Relaxed structures: Ba4Ag3Cu

One point defect at a time was put into Ba4Ag3Cu: Ag-on-Cu antisite; Ba vacancy (next to 5 Ag and 2 Cu); Ba vacancy (next to 3 Ag and 4 Cu). The perfect cell has 32 atoms. Its lattice was held, and the atoms relaxed.

A neutral Ag-on-Cu antisite in Ba4Ag3Cu (Pmm2), 32-atom cell, relaxed in r2SCAN:
{"group": "Fmm2", "cell": {"a": 9.665, "b": 18.77, "c": 25.062}, "sites": [["Ag", "4a", 0, 0, 0.3553], ["Ag", "8b", 0.25, 0.25, 0.2926], ["Ag", "8c", 0, 0.1251, 0.6039], ["Ag", "8c", 0, 0.1251, 0.1039], ["Ag", "8d", 0.2422, 0, 0.7912], ["Ag", "16e", 0.2493, 0.1251, 0.0378], ["Ba", "4a", 0, 0, 0.0007], ["Ba", "4a", 0, 0, 0.5012], ["Ba", "8b", 0.25, 0.25, 0.1404], ["Ba", "8c", 0, 0.1253, 0.2542], ["Ba", "8c", 0, 0.126, 0.7537], ["Ba", "8c", 0, 0.2492, 0.5005], ["Ba", "8d", 0.25, 0, 0.6408], ["Ba", "16e", 0.2459, 0.1261, 0.8896], ["Cu", "4a", 0, 0, 0.849], ["Cu", "8c", 0, 0.2493, 0.349]]}

A neutral Ag-on-Cu antisite in Ba4Ag3Cu (Pmm2), 32-atom cell, relaxed in PBEsol:
{"group": "Fmm2", "cell": {"a": 9.471, "b": 18.338, "c": 24.583}, "sites": [["Ag", "4a", 0, 0, 0.3552], ["Ag", "8b", 0.25, 0.25, 0.2925], ["Ag", "8c", 0, 0.1252, 0.1039], ["Ag", "8c", 0, 0.1252, 0.6039], ["Ag", "8d", 0.2432, 0, 0.7911], ["Ag", "16e", 0.2494, 0.1252, 0.0378], ["Ba", "4a", 0, 0, 0.0004], ["Ba", "4a", 0, 0, 0.5008], ["Ba", "8b", 0.25, 0.25, 0.1409], ["Ba", "8c", 0, 0.1253, 0.2538], ["Ba", "8c", 0, 0.126, 0.7534], ["Ba", "8c", 0, 0.2492, 0.5001], ["Ba", "8d", 0.2499, 0, 0.6412], ["Ba", "16e", 0.2456, 0.1261, 0.89], ["Cu", "4a", 0, 0, 0.8493], ["Cu", "8c", 0, 0.2492, 0.349]]}

A neutral Ba vacancy (next to 5 Ag and 2 Cu) in Ba4Ag3Cu (Pmm2), 32-atom cell, relaxed in r2SCAN:
{"group": "Fmm2", "cell": {"a": 9.665, "b": 18.77, "c": 25.062}, "sites": [["Ag", "4a", 0, 0, 0.4813], ["Ag", "4a", 0, 0, 0.9698], ["Ag", "8b", 0.25, 0.25, 0.4165], ["Ag", "8c", 0, 0.2487, 0.4812], ["Ag", "8d", 0.2456, 0, 0.4114], ["Ag", "16e", 0.2498, 0.1289, 0.168], ["Ba", "4a", 0, 0, 0.6297], ["Ba", "8b", 0.25, 0.25, 0.2648], ["Ba", "8c", 0, 0.1246, 0.8739], ["Ba", "8c", 0, 0.1251, 0.3773], ["Ba", "8c", 0, 0.2473, 0.6288], ["Ba", "8d", 0.236, 0, 0.2579], ["Ba", "16e", 0.242, 0.1216, 0.0194], ["Cu", "8c", 0, 0.1236, 0.7233], ["Cu", "8c", 0, 0.1311, 0.223]]}

A neutral Ba vacancy (next to 5 Ag and 2 Cu) in Ba4Ag3Cu (Pmm2), 32-atom cell, relaxed in PBEsol:
{"group": "Fmm2", "cell": {"a": 9.471, "b": 18.338, "c": 24.583}, "sites": [["Ag", "4a", 0, 0, 0.4809], ["Ag", "4a", 0, 0, 0.9702], ["Ag", "8b", 0.25, 0.25, 0.4163], ["Ag", "8c", 0, 0.2482, 0.4813], ["Ag", "8d", 0.2452, 0, 0.4112], ["Ag", "16e", 0.249, 0.1281, 0.1678], ["Ba", "4a", 0, 0, 0.6296], ["Ba", "8b", 0.25, 0.25, 0.2648], ["Ba", "8c", 0, 0.1251, 0.8737], ["Ba", "8c", 0, 0.1255, 0.3764], ["Ba", "8c", 0, 0.2469, 0.6286], ["Ba", "8d", 0.2375, 0, 0.2593], ["Ba", "16e", 0.2421, 0.1217, 0.0196], ["Cu", "8c", 0, 0.1232, 0.7236], ["Cu", "8c", 0, 0.1308, 0.2231]]}

A neutral Ba vacancy (next to 3 Ag and 4 Cu) in Ba4Ag3Cu (Pmm2), 32-atom cell, relaxed in r2SCAN:
{"group": "Fmm2", "cell": {"a": 9.665, "b": 18.77, "c": 25.062}, "sites": [["Ag", "4a", 0, 0, 0.1592], ["Ag", "4a", 0, 0, 0.6704], ["Ag", "8b", 0.25, 0.25, 0.2241], ["Ag", "8c", 0, 0.1238, 0.9178], ["Ag", "8c", 0, 0.1271, 0.4261], ["Ag", "8c", 0, 0.2482, 0.1601], ["Ag", "8d", 0.2457, 0, 0.2287], ["Ba", "4a", 0, 0, 0.0146], ["Ba", "8b", 0.25, 0.25, 0.38], ["Ba", "8c", 0, 0.1245, 0.2632], ["Ba", "8c", 0, 0.1246, 0.7664], ["Ba", "8c", 0, 0.2457, 0.016], ["Ba", "8d", 0.2372, 0, 0.3875], ["Ba", "16e", 0.2406, 0.1214, 0.6201], ["Cu", "16e", 0.2442, 0.1315, 0.9743]]}

A neutral Ba vacancy (next to 3 Ag and 4 Cu) in Ba4Ag3Cu (Pmm2), 32-atom cell, relaxed in PBEsol:
{"group": "Fmm2", "cell": {"a": 9.471, "b": 18.338, "c": 24.583}, "sites": [["Ag", "4a", 0, 0, 0.1598], ["Ag", "4a", 0, 0, 0.6698], ["Ag", "8b", 0.25, 0.25, 0.2245], ["Ag", "8c", 0, 0.1236, 0.9172], ["Ag", "8c", 0, 0.1265, 0.4259], ["Ag", "8c", 0, 0.2477, 0.1601], ["Ag", "8d", 0.2454, 0, 0.2291], ["Ba", "4a", 0, 0, 0.0146], ["Ba", "8b", 0.25, 0.25, 0.3798], ["Ba", "8c", 0, 0.1249, 0.2644], ["Ba", "8c", 0, 0.125, 0.7665], ["Ba", "8c", 0, 0.2458, 0.0162], ["Ba", "8d", 0.2385, 0, 0.3859], ["Ba", "16e", 0.241, 0.1215, 0.6201], ["Cu", "16e", 0.2446, 0.1312, 0.9744]]}
